Relaxed structures: K2Sr8Si3S5

Hydrostatic pressure was applied to K2Sr8Si3S5. The atoms and the lattice relaxed at each pressure.

K2Sr8Si3S5 (Fmm2), unstable to distortion according to a learned potential, relaxed in PBE (VASP):
{"group": "Fmm2", "cell": {"a": 12.206, "b": 16.171, "c": 11.179}, "sites": [["K", "8d", 0.2217, 0, 0.7617], ["S", "4a", 0, 0, 0.6059], ["S", "8c", 0, 0.2477, 0.5226], ["S", "8d", 0.1537, 0, 0.0254], ["Si", "4a", 0, 0, 0.3999], ["Si", "8b", 0.25, 0.25, 0.2522], ["Sr", "8c", 0, 0.1097, 0.1601], ["Sr", "8c", 0, 0.1792, 0.7862], ["Sr", "16e", 0.1855, 0.1408, 0.4945]]}

K2Sr8Si3S5 (Fmm2), at 0.5 GPa, relaxed in r2SCAN (VASP):
{"group": "Fmm2", "cell": {"a": 12.151, "b": 15.882, "c": 11.023}, "sites": [["K", "8d", 0.2276, 0, 0.7591], ["S", "4a", 0, 0, 0.6123], ["S", "8c", 0, 0.2464, 0.5197], ["S", "8d", 0.1491, 0, 0.0198], ["Si", "4a", 0, 0, 0.4036], ["Si", "8b", 0.25, 0.25, 0.2507], ["Sr", "8c", 0, 0.1127, 0.165], ["Sr", "8c", 0, 0.1697, 0.7886], ["Sr", "16e", 0.1869, 0.1406, 0.4945]]}

K2Sr8Si3S5 (Fmm2), at 0.5 GPa, relaxed in PBE (VASP):
{"group": "Fmm2", "cell": {"a": 12.144, "b": 16.018, "c": 11.089}, "sites": [["K", "8d", 0.2247, 0, 0.7606], ["S", "4a", 0, 0, 0.61], ["S", "8c", 0, 0.2473, 0.5209], ["S", "8d", 0.1512, 0, 0.0229], ["Si", "4a", 0, 0, 0.4022], ["Si", "8b", 0.25, 0.25, 0.251], ["Sr", "8c", 0, 0.1113, 0.1632], ["Sr", "8c", 0, 0.1743, 0.7869], ["Sr", "16e", 0.1868, 0.1409, 0.4942]]}

K2Sr8Si3S5 (Fmm2), at 1 GPa, relaxed in r2SCAN (VASP):
{"group": "Fmm2", "cell": {"a": 12.096, "b": 15.759, "c": 10.955}, "sites": [["K", "8d", 0.2301, 0, 0.7574], ["S", "4a", 0, 0, 0.614], ["S", "8c", 0, 0.2458, 0.5188], ["S", "8d", 0.1468, 0, 0.0169], ["Si", "4a", 0, 0, 0.4045], ["Si", "8b", 0.25, 0.25, 0.2501], ["Sr", "8c", 0, 0.1143, 0.1675], ["Sr", "8c", 0, 0.1657, 0.791], ["Sr", "16e", 0.1879, 0.1406, 0.4945]]}

K2Sr8Si3S5 (Fmm2), at 1 GPa, relaxed in PBE (VASP):
{"group": "Fmm2", "cell": {"a": 12.088, "b": 15.878, "c": 11.008}, "sites": [["K", "8d", 0.2277, 0, 0.759], ["S", "4a", 0, 0, 0.6128], ["S", "8c", 0, 0.2467, 0.5197], ["S", "8d", 0.1486, 0, 0.0199], ["Si", "4a", 0, 0, 0.4037], ["Si", "8b", 0.25, 0.25, 0.2501], ["Sr", "8c", 0, 0.113, 0.1661], ["Sr", "8c", 0, 0.1697, 0.7886], ["Sr", "16e", 0.1879, 0.1409, 0.4941]]}

K2Sr8Si3S5 (Fmm2), at 1.5 GPa, relaxed in r2SCAN (VASP):
{"group": "Fmm2", "cell": {"a": 12.046, "b": 15.641, "c": 10.892}, "sites": [["K", "8d", 0.2326, 0, 0.7556], ["S", "4a", 0, 0, 0.615], ["S", "8c", 0, 0.245, 0.5179], ["S", "8d", 0.1445, 0, 0.0137], ["Si", "4a", 0, 0, 0.405], ["Si", "8b", 0.25, 0.25, 0.2496], ["Sr", "8c", 0, 0.1161, 0.17], ["Sr", "8c", 0, 0.1615, 0.794], ["Sr", "16e", 0.1887, 0.1405, 0.4946]]}

K2Sr8Si3S5 (Fmm2), at 1.5 GPa, relaxed in PBE (VASP):
{"group": "Fmm2", "cell": {"a": 12.035, "b": 15.751, "c": 10.938}, "sites": [["K", "8d", 0.2303, 0, 0.7574], ["S", "4a", 0, 0, 0.6147], ["S", "8c", 0, 0.2459, 0.5187], ["S", "8d", 0.1462, 0, 0.0169], ["Si", "4a", 0, 0, 0.4047], ["Si", "8b", 0.25, 0.25, 0.2495], ["Sr", "8c", 0, 0.1148, 0.1686], ["Sr", "8c", 0, 0.1655, 0.791], ["Sr", "16e", 0.1888, 0.1409, 0.4941]]}
